Relaxed structures: MoSeTe

In MoSeTe, every Mo atom was replaced by Zr or W. Each began in the structure of MoSeTe, and the atoms and the lattice relaxed within its symmetry.

ZrSeTe (P-6m2), held on the lattice of MoSeTe, relaxed in PBE+D3(BJ) (VASP):
{"group": "P-6m2", "cell": {"a": 3.384, "c": 13.206}, "sites": [["Se", "2g", 0, 0, 0.1332], ["Te", "2i", "2/3", "1/3", 0.3397], ["Zr", "1b", 0, 0, 0.5], ["Zr", "1e", "2/3", "1/3", 0]]}
